Relaxed structures: In2AlP2As

In In2AlP2As, every P atom was replaced by N or Sb. Each began in the structure of In2AlP2As, and the atoms and the lattice relaxed within its symmetry.

In2AlP2As (P3m1), relaxed in LDA (CP2K):
{"group": "P3m1", "cell": {"a": 4.075, "c": 10.026}, "sites": [["Al", "1a", 0, 0, 0.6733], ["As", "1a", 0, 0, 0.4313], ["In", "1b", "1/3", "2/3", 0.9931], ["In", "1c", "2/3", "1/3", 0.3319], ["P", "1b", "1/3", "2/3", 0.7394], ["P", "1c", "2/3", "1/3", 0.081]]}

In2AlN2As (P3m1), unstable to distortion according to a learned potential, relaxed in PBEsol (VASP):
{"group": "P3m1", "cell": {"a": 3.216, "c": 11.407}, "sites": [["Al", "1a", 0, 0, 0.7246], ["As", "1a", 0, 0, 0.5019], ["In", "1b", "1/3", "2/3", 0.9663], ["In", "1c", "2/3", "1/3", 0.2381], ["N", "1b", "1/3", "2/3", 0.7727], ["N", "1c", "2/3", "1/3", 0.0464]]}

In2AlN2As (P3m1), unstable to distortion according to a learned potential, relaxed in r2SCAN (VASP):
{"group": "P3m1", "cell": {"a": 3.224, "c": 11.838}, "sites": [["Al", "1a", 0, 0, 0.7294], ["As", "1a", 0, 0, 0.5162], ["In", "1b", "1/3", "2/3", 0.963], ["In", "1c", "2/3", "1/3", 0.2247], ["N", "1b", "1/3", "2/3", 0.7763], ["N", "1c", "2/3", "1/3", 0.0404]]}

In2AlN2As (P3m1), unstable to distortion according to a learned potential, relaxed in LDA (CP2K):
{"group": "P3m1", "cell": {"a": 3.192, "c": 11.34}, "sites": [["Al", "1a", 0, 0, 0.7242], ["As", "1a", 0, 0, 0.5023], ["In", "1b", "1/3", "2/3", 0.9656], ["In", "1c", "2/3", "1/3", 0.2388], ["N", "1b", "1/3", "2/3", 0.7721], ["N", "1c", "2/3", "1/3", 0.0469]]}

In2AlSb2As (P3m1), relaxed in LDA (CP2K):
{"group": "P3m1", "cell": {"a": 4.389, "c": 10.72}, "sites": [["Al", "1a", 0, 0, 0.655], ["As", "1a", 0, 0, 0.4275], ["In", "1b", "1/3", "2/3", 0.993], ["In", "1c", "2/3", "1/3", 0.351], ["Sb", "1b", "1/3", "2/3", 0.7327], ["Sb", "1c", "2/3", "1/3", 0.0907]]}
